Computed properties of TiMoCu2 (Pmn21)

The starting structure is that of TiSi (Pnma), with Si replaced by Cu and half of the Ti replaced by Mo in one ordered arrangement.

How was it computed?
The geometry is from PBE (Quantum ESPRESSO, 45 Ry cutoff) under symmetry constraints. Values from the machine-learned potential MACE-MPA-0 follow a separate relaxation.

Computing times, on virtual CPUs of a shared server
Method | k-points | One run
PBE (Quantum ESPRESSO) | 9×8×7 | 4.3 min on 8 CPUs
MACE-MPA-0 | n/a | under 1 s on 1 CPU
One run is the wall time to compute the 8-atom cell from scratch, at fixed geometry with those k-points, plus any analysis of its bands, orbitals and charges, which differs between methods.

The density of states is a broadened average over interpolated bands, and can be 20% or more from the value at the Fermi level itself.

What does the calculation predict?
Formation energy (eV/atom): PBE gives 0.151, MACE-MPA-0 gives 0.131
Volume per atom (Å³): PBE gives 14.03, MACE-MPA-0 gives 14.13
Bulk modulus (GPa): MACE-MPA-0 gives 154
Density of states at E_F (states/eV per atom): PBE gives 1.13

It has no band gap in PBE, and the states at the Fermi level are mainly Mo d and Ti d.

What is known of its stability?
At 0 K, MACE-MPA-0 finds a vibration that is very soft or unstable. In PBE it is unstable against its elements.

Where are the atoms?
The crystal is orthorhombic (Pmn21). Its primitive cell in JSON:
{"lattice_angstrom": [[4.4054, 0.0, 0.0], [0.0, 4.8032, 0.0], [0.0, 0.0, 5.3055]], "species": ["Ti", "Ti", "Cu", "Cu", "Cu", "Cu", "Mo", "Mo"], "fractional": [[0.0, 0.1339, 0.3708], [0.5, 0.8661, 0.8708], [0.0, 0.1643, 0.8703], [0.5, 0.3268, 0.1263], [0.5, 0.8357, 0.3703], [0.0, 0.6732, 0.6263], [0.5, 0.3805, 0.6325], [0.0, 0.6195, 0.1325]]}